Relaxed structures from a DFT study of GaAs (F-43m) with Se on 1.56% of the As sites (3.4×10²⁰ cm⁻³); periodic array of neutral dopants, at the undoped r2SCAN lattice

They can include metastable forms, forms that only their symmetry keeps from distorting, and reference structures, such as a clean host or a free molecule. Many lattices were held, and may come from another functional.

A doped cell (63 As, 64 Ga and 1 Se atoms), relaxed in r2SCAN on the undoped crystal's lattice:
128
Lattice="0 11.336 11.336 11.336 0 11.336 11.336 11.336 0" pbc="T T T"
As 1.424 1.403 1.41
As 4.252 4.251 1.417
As 7.085 7.084 1.417
As 9.933 9.912 1.41
As 12.76 9.912 4.237
As 4.259 1.417 4.251
As 1.424 4.258 4.265
As 7.086 4.25 4.252
As 4.251 7.085 4.253
As 9.919 7.077 4.251
As 7.078 9.912 4.265
Se 9.919 12.753 4.251
Ga 2.849 2.832 5.666
Ga 5.669 5.667 5.667
Ga 8.504 8.487 5.666
Ga 11.396 11.276 5.728
As 7.086 1.418 7.084
As 4.253 4.252 7.086
As 9.918 4.25 7.084
As 1.418 7.087 7.086
As 7.084 7.083 7.086
As 12.753 7.084 7.085
As 4.249 9.918 7.086
As 9.905 9.912 7.092
As 15.588 9.919 7.085
As 7.078 12.739 7.092
As 12.76 12.767 7.092
As 9.933 15.594 7.092
Ga 5.669 2.833 8.501
Ga 2.834 5.668 8.502
Ga 8.503 5.667 8.501
Ga 14.171 5.669 8.503
Ga 5.668 8.502 8.502
Ga 11.342 8.497 8.507
Ga 17.003 8.501 8.503
Ga 8.504 11.338 8.517
Ga 14.175 11.33 8.507
Ga 11.334 14.168 8.517
As 9.919 1.417 9.911
As 7.084 4.252 9.917
As 12.753 4.251 9.918
As 4.251 7.085 9.919
As 9.917 7.085 9.919
As 15.587 7.085 9.919
As 1.418 9.918 9.917
As 7.084 9.918 9.921
As 12.753 9.919 9.92
As 18.421 9.919 9.918
As 4.251 12.751 9.919
As 9.919 12.753 9.927
As 15.587 12.755 9.919
As 7.085 15.587 9.92
As 12.754 15.588 9.921
As 9.921 18.421 9.919
Ga 8.504 2.832 11.321
Ga 5.668 5.668 11.336
Ga 11.342 5.673 11.331
Ga 17.003 5.669 11.335
Ga 2.834 8.502 11.336
Ga 8.503 8.503 11.337
Ga 14.171 8.501 11.335
Ga 5.669 11.337 11.337
Ga 11.338 11.334 11.341
Ga 16.999 11.33 11.331
Ga 8.5 14.172 11.341
Ga 14.169 14.169 11.337
Ga 11.335 17.003 11.337
As 9.905 4.258 12.746
As 18.414 12.767 12.746
As 7.084 7.087 12.752
As 12.753 7.086 12.753
As 4.253 9.918 12.752
As 9.918 9.92 12.754
As 15.586 9.919 12.753
As 7.086 12.752 12.754
As 12.752 12.754 12.754
As 9.92 15.586 12.754
As 15.585 15.588 12.752
As 12.754 18.419 12.752
Ga 11.396 2.894 14.11
Ga 19.778 11.276 14.11
Ga 8.504 5.683 14.172
Ga 14.175 5.673 14.164
Ga 5.669 8.503 14.171
Ga 11.338 8.507 14.168
Ga 16.999 8.497 14.164
Ga 2.849 11.338 14.172
Ga 8.503 11.337 14.171
Ga 14.165 11.334 14.168
Ga 5.673 14.172 14.168
Ga 11.335 14.169 14.171
Ga 16.989 14.168 14.172
Ga 8.5 16.999 14.168
Ga 14.169 17.003 14.171
Ga 11.334 19.823 14.172
As 9.919 7.093 15.587
As 7.086 9.92 15.586
As 12.752 9.92 15.588
As 9.919 12.753 15.587
As 15.578 12.753 15.587
As 12.752 15.586 15.586
As 18.414 15.594 15.573
As 15.587 18.421 15.585
Ga 11.334 5.683 17.002
Ga 8.5 8.507 17.006
Ga 14.169 8.503 17.003
Ga 5.673 11.334 17.006
Ga 11.335 11.337 17.003
Ga 16.989 11.338 17.002
Ga 8.503 14.169 17.003
Ga 14.165 14.172 17.006
Ga 11.338 16.999 17.006
Ga 16.999 17.009 17.01
Ga 14.175 19.833 17.01
Ga 19.778 14.23 17.064
As 9.92 9.92 18.42
As 12.752 12.752 18.42
As 15.586 15.587 18.421
As 18.421 18.422 18.421
Ga 11.335 8.503 19.837
Ga 8.5 11.334 19.833
Ga 14.169 11.337 19.837
Ga 11.338 14.172 19.833
Ga 16.999 14.176 19.843
Ga 19.832 17.009 19.843
Ga 11.334 11.338 22.657
Ga 14.175 14.176 22.667
Ga 19.832 19.833 22.667
